Relaxed structures: AuAl

In AuAl, one Al atom in 12 was replaced by Ga, Cd or In. All runs used one cell of 24 atoms, in which the atoms and the lattice relaxed.

AuAl (Cmcm), relaxed in PBEsol:
{"group": "Cmcm", "cell": {"a": 3.178, "b": 10.285, "c": 4.081}, "sites": [["Al", "4c", 0, 0.3452, 0.25], ["Au", "4c", 0, 0.0948, 0.25]]}

AuAl (Cmcm), relaxed in r2SCAN+SOC:
{"group": "Cmcm", "cell": {"a": 3.179, "b": 10.309, "c": 4.076}, "sites": [["Al", "4c", 0, 0.3442, 0.25], ["Au", "4c", 0, 0.0953, 0.25]]}

AuAl (Cmcm), relaxed in HSE06:
{"group": "Cmcm", "cell": {"a": 3.19, "b": 10.365, "c": 4.092}, "sites": [["Al", "4c", 0, 0.3436, 0.25], ["Au", "4c", 0, 0.0947, 0.25]]}

Ga substituting for Al in AuAl (Cmcm), 1 in 12, relaxed in r2SCAN:
{"group": "Imm2", "cell": {"a": 8.155, "b": 9.622, "c": 10.364}, "sites": [["Al", "2b", 0, 0.5, 0.7172], ["Al", "4c", 0.2489, 0, 0.5308], ["Al", "4d", 0, 0.1661, 0.7161], ["Al", "4d", 0, 0.3337, 0.223], ["Al", "8e", 0.2489, 0.3329, 0.5301], ["Au", "2a", 0, 0, 0.971], ["Au", "2b", 0, 0.5, 0.4688], ["Au", "4c", 0.248, 0, 0.779], ["Au", "4d", 0, 0.1671, 0.4681], ["Au", "4d", 0, 0.3333, 0.9757], ["Au", "8e", 0.2446, 0.3305, 0.7789], ["Ga", "2a", 0, 0, 0.2215]]}

Ga substituting for Al in AuAl (Cmcm), 1 in 12, relaxed in PBEsol:
{"group": "Imm2", "cell": {"a": 8.171, "b": 9.545, "c": 10.29}, "sites": [["Al", "2b", 0, 0.5, 0.7198], ["Al", "4c", 0.2492, 0, 0.5295], ["Al", "4d", 0, 0.1664, 0.7191], ["Al", "4d", 0, 0.3333, 0.2221], ["Al", "8e", 0.2494, 0.3332, 0.5295], ["Au", "2a", 0, 0, 0.9677], ["Au", "2b", 0, 0.5, 0.4691], ["Au", "4c", 0.2498, 0, 0.7798], ["Au", "4d", 0, 0.1672, 0.4688], ["Au", "4d", 0, 0.3331, 0.9725], ["Au", "8e", 0.2467, 0.3311, 0.7804], ["Ga", "2a", 0, 0, 0.22]]}

Ga substituting for Al in AuAl (Cmcm), 1 in 12, relaxed in r2SCAN+SOC:
{"group": "Imm2", "cell": {"a": 8.145, "b": 9.569, "c": 10.333}, "sites": [["Al", "2b", 0, 0.5, 0.7166], ["Al", "4c", 0.2488, 0, 0.5312], ["Al", "4d", 0, 0.1662, 0.7159], ["Al", "4d", 0, 0.3338, 0.2227], ["Al", "8e", 0.2489, 0.3328, 0.5304], ["Au", "2a", 0, 0, 0.9706], ["Au", "2b", 0, 0.5, 0.468], ["Au", "4c", 0.2477, 0, 0.7796], ["Au", "4d", 0, 0.1672, 0.4675], ["Au", "4d", 0, 0.3334, 0.9751], ["Au", "8e", 0.2447, 0.3307, 0.7795], ["Ga", "2a", 0, 0, 0.221]]}

Ga substituting for Al in AuAl (Cmcm), 1 in 12, relaxed in HSE06:
{"group": "Imm2", "cell": {"a": 8.2, "b": 9.582, "c": 10.37}, "sites": [["Al", "2b", 0, 0.5, 0.7177], ["Al", "4c", 0.2489, 0, 0.5311], ["Al", "4d", 0, 0.166, 0.7162], ["Al", "4d", 0, 0.3336, 0.2215], ["Al", "8e", 0.2491, 0.333, 0.531], ["Au", "2a", 0, 0, 0.9686], ["Au", "2b", 0, 0.5, 0.4683], ["Au", "4c", 0.2488, 0, 0.7801], ["Au", "4d", 0, 0.1671, 0.4674], ["Au", "4d", 0, 0.3332, 0.9735], ["Au", "8e", 0.2452, 0.3304, 0.7804], ["Ga", "2a", 0, 0, 0.2201]]}

Cd substituting for Al in AuAl (Cmcm), 1 in 12, relaxed in r2SCAN:
{"group": "Imm2", "cell": {"a": 8.216, "b": 9.604, "c": 10.417}, "sites": [["Al", "2b", 0, 0.5, 0.714], ["Al", "4c", 0.2446, 0, 0.5244], ["Al", "4d", 0, 0.16, 0.7056], ["Al", "4d", 0, 0.3334, 0.2297], ["Al", "8e", 0.25, 0.3364, 0.5338], ["Au", "2a", 0, 0, 0.9654], ["Au", "2b", 0, 0.5, 0.4647], ["Au", "4c", 0.2469, 0, 0.7743], ["Au", "4d", 0, 0.1744, 0.4616], ["Au", "4d", 0, 0.3329, 0.9852], ["Au", "8e", 0.2317, 0.3225, 0.7822], ["Cd", "2a", 0, 0, 0.2299]]}

Cd substituting for Al in AuAl (Cmcm), 1 in 12, relaxed in PBEsol:
{"group": "Imm2", "cell": {"a": 8.232, "b": 9.529, "c": 10.322}, "sites": [["Al", "2b", 0, 0.5, 0.7197], ["Al", "4c", 0.2454, 0, 0.5243], ["Al", "4d", 0, 0.1613, 0.711], ["Al", "4d", 0, 0.3328, 0.2262], ["Al", "8e", 0.249, 0.1637, 0.0329], ["Au", "2a", 0, 0, 0.9604], ["Au", "2b", 0, 0.5, 0.4675], ["Au", "4c", 0.2495, 0.5, 0.276], ["Au", "4d", 0, 0.1733, 0.4637], ["Au", "4d", 0, 0.3335, 0.9792], ["Au", "8e", 0.2365, 0.3226, 0.7834], ["Cd", "2a", 0, 0, 0.2263]]}

Cd substituting for Al in AuAl (Cmcm), 1 in 12, relaxed in r2SCAN+SOC:
{"group": "Imm2", "cell": {"a": 8.169, "b": 9.589, "c": 10.409}, "sites": [["Al", "2b", 0, 0.5, 0.7147], ["Al", "4c", 0.2443, 0, 0.525], ["Al", "4d", 0, 0.1601, 0.705], ["Al", "4d", 0, 0.3337, 0.228], ["Al", "8e", 0.2495, 0.1638, 0.0346], ["Au", "2a", 0, 0, 0.9654], ["Au", "2b", 0, 0.5, 0.465], ["Au", "4c", 0.2468, 0, 0.7751], ["Au", "4d", 0, 0.1751, 0.4614], ["Au", "4d", 0, 0.3335, 0.9837], ["Au", "8e", 0.2324, 0.3216, 0.7826], ["Cd", "2a", 0, 0, 0.2299]]}

Cd substituting for Al in AuAl (Cmcm), 1 in 12, relaxed in HSE06:
{"group": "Imm2", "cell": {"a": 8.268, "b": 9.554, "c": 10.42}, "sites": [["Al", "2b", 0, 0.5, 0.7157], ["Al", "4c", 0.2448, 0, 0.5257], ["Al", "4d", 0, 0.161, 0.7072], ["Al", "4d", 0, 0.3333, 0.2269], ["Al", "8e", 0.2498, 0.1638, 0.0345], ["Au", "2a", 0, 0, 0.9615], ["Au", "2b", 0, 0.5, 0.4652], ["Au", "4c", 0.2486, 0, 0.7758], ["Au", "4d", 0, 0.1736, 0.4619], ["Au", "4d", 0, 0.3334, 0.9816], ["Au", "8e", 0.234, 0.3224, 0.7837], ["Cd", "2a", 0, 0, 0.2264]]}

In substituting for Al in AuAl (Cmcm), 1 in 12, relaxed in r2SCAN:
{"group": "Imm2", "cell": {"a": 8.183, "b": 9.709, "c": 10.405}, "sites": [["Al", "2b", 0, 0.5, 0.7201], ["Al", "4c", 0.2477, 0, 0.5285], ["Al", "4d", 0, 0.1597, 0.7096], ["Al", "4d", 0, 0.3371, 0.225], ["Al", "8e", 0.2493, 0.3337, 0.5308], ["Au", "2a", 0, 0, 0.9667], ["Au", "2b", 0, 0.5, 0.4705], ["Au", "4c", 0.2486, 0, 0.778], ["Au", "4d", 0, 0.1705, 0.4649], ["Au", "4d", 0, 0.3346, 0.9796], ["Au", "8e", 0.2362, 0.3197, 0.7799], ["In", "2a", 0, 0, 0.2287]]}

In substituting for Al in AuAl (Cmcm), 1 in 12, relaxed in PBEsol:
{"group": "Imm2", "cell": {"a": 8.198, "b": 9.633, "c": 10.324}, "sites": [["Al", "2b", 0, 0.5, 0.7238], ["Al", "4c", 0.2482, 0, 0.527], ["Al", "4d", 0, 0.1608, 0.7137], ["Al", "4d", 0, 0.3368, 0.2229], ["Al", "8e", 0.2498, 0.334, 0.5303], ["Au", "2a", 0, 0, 0.9625], ["Au", "2b", 0, 0.5, 0.4716], ["Au", "4c", 0.249, 0.5, 0.2788], ["Au", "4d", 0, 0.1704, 0.4665], ["Au", "4d", 0, 0.3341, 0.9755], ["Au", "8e", 0.2394, 0.32, 0.7815], ["In", "2a", 0, 0, 0.2264]]}

In substituting for Al in AuAl (Cmcm), 1 in 12, relaxed in r2SCAN+SOC:
{"group": "Imm2", "cell": {"a": 8.158, "b": 9.673, "c": 10.381}, "sites": [["Al", "2b", 0, 0.5, 0.7207], ["Al", "4c", 0.2478, 0, 0.529], ["Al", "4d", 0, 0.1598, 0.7092], ["Al", "4d", 0, 0.3376, 0.2237], ["Al", "8e", 0.2493, 0.3334, 0.5312], ["Au", "2a", 0, 0, 0.9666], ["Au", "2b", 0, 0.5, 0.4706], ["Au", "4c", 0.2484, 0, 0.7787], ["Au", "4d", 0, 0.1701, 0.4647], ["Au", "4d", 0, 0.3352, 0.9784], ["Au", "8e", 0.2368, 0.3187, 0.7803], ["In", "2a", 0, 0, 0.2285]]}

In substituting for Al in AuAl (Cmcm), 1 in 12, relaxed in HSE06:
{"group": "Imm2", "cell": {"a": 8.228, "b": 9.67, "c": 10.405}, "sites": [["Al", "2b", 0, 0.5, 0.7214], ["Al", "4c", 0.2483, 0, 0.5289], ["Al", "4d", 0, 0.1607, 0.7113], ["Al", "4d", 0, 0.3373, 0.222], ["Al", "8e", 0.2494, 0.3338, 0.5316], ["Au", "2a", 0, 0, 0.9635], ["Au", "2b", 0, 0.5, 0.4706], ["Au", "4c", 0.2499, 0.5, 0.2792], ["Au", "4d", 0, 0.1699, 0.4654], ["Au", "4d", 0, 0.3344, 0.9761], ["Au", "8e", 0.2385, 0.3195, 0.7815], ["In", "2a", 0, 0, 0.2262]]}
